Relaxed structures: TaMoN2

The amount of O in TaMoN2 was varied, by putting it in place of one N atom in cells of 32 and 8 atoms. In each cell the atoms and the lattice relaxed.

TaMoN2 (P63/mmc), relaxed in r2SCAN (VASP):
{"group": "P6_3/mmc", "cell": {"a": 2.899, "c": 11.477}, "sites": [["Mo", "2a", 0, 0, 0], ["N", "4f", "1/3", "2/3", 0.1272], ["Ta", "2b", 0, 0, 0.25]]}

O substituting for N in TaMoN2 (P63/mmc), 6.25% O, relaxed in r2SCAN (VASP) (doubtful: the cells may differ in a second way, such as a distortion that only some of them made, so their differences needn't come from the stated change):
{"group": "P3m1", "cell": {"a": 5.81, "c": 11.491}, "sites": [["Mo", "1b", "1/3", "2/3", 0.4999], ["Mo", "1b", "1/3", "2/3", 0.9989], ["Mo", "3d", 0.3121, 0.1561, 0.9998], ["Mo", "3d", 0.3603, 0.1801, 0.5024], ["N", "1a", 0, 0, 0.1313], ["N", "1c", "2/3", "1/3", 0.6297], ["N", "1c", "2/3", "1/3", 0.8779], ["N", "3d", 0.1661, 0.3323, 0.6257], ["N", "3d", 0.1667, 0.3333, 0.872], ["N", "3d", 0.5006, 0.0013, 0.3712], ["N", "3d", 0.5009, 0.0018, 0.1257], ["O", "1a", 0, 0, 0.3755], ["Ta", "1b", "1/3", "2/3", 0.2496], ["Ta", "1b", "1/3", "2/3", 0.7499], ["Ta", "3d", 0.3325, 0.1663, 0.7509], ["Ta", "3d", 0.3369, 0.1685, 0.248]]}

O substituting for N in TaMoN2 (P63/mmc), 6.25% O, relaxed in PBE (Quantum ESPRESSO) (doubtful: the cells may differ in a second way, such as a distortion that only some of them made, so their differences needn't come from the stated change):
{"group": "P3m1", "cell": {"a": 5.821, "c": 11.514}, "sites": [["Mo", "1b", "1/3", "2/3", 0.4999], ["Mo", "1b", "1/3", "2/3", 0.9991], ["Mo", "3d", 0.3166, 0.1583, 0.9999], ["Mo", "3d", 0.3571, 0.1786, 0.5029], ["N", "1a", 0, 0, 0.1299], ["N", "1c", "2/3", "1/3", 0.6284], ["N", "1c", "2/3", "1/3", 0.8769], ["N", "3d", 0.1662, 0.3325, 0.6255], ["N", "3d", 0.1668, 0.3336, 0.8728], ["N", "3d", 0.5005, 0.0011, 0.372], ["N", "3d", 0.5007, 0.0014, 0.1256], ["O", "1a", 0, 0, 0.373], ["Ta", "1b", "1/3", "2/3", 0.2498], ["Ta", "1b", "1/3", "2/3", 0.7502], ["Ta", "3d", 0.3325, 0.1663, 0.751], ["Ta", "3d", 0.3367, 0.1683, 0.248]]}

O substituting for N in TaMoN2 (P63/mmc), 25% O, relaxed in r2SCAN (VASP):
8
Lattice="2.8858 0 0 -1.4429 2.4992 0 0 0 11.7975" pbc="T T T"
N 0 1.666 1.476
Ta 0 0 2.845
O 0 1.666 4.221
Mo 0 0 6.085
N 1.443 0.833 7.442
Ta 0 0 8.917
N 1.443 0.833 10.317
Mo 0 0 11.787

O substituting for N in TaMoN2 (P63/mmc), 25% O, relaxed in PBE (Quantum ESPRESSO):
8
Lattice="2.8963 0 0 -1.4482 2.5083 0 0 0 11.8352" pbc="T T T"
N 0 1.672 1.465
Ta 0 0 2.846
O 0 1.672 4.219
Mo 0 0 6.124
N 1.448 0.836 7.465
Ta 0 0 8.954
N 1.448 0.836 10.36
Mo 0 0 11.827
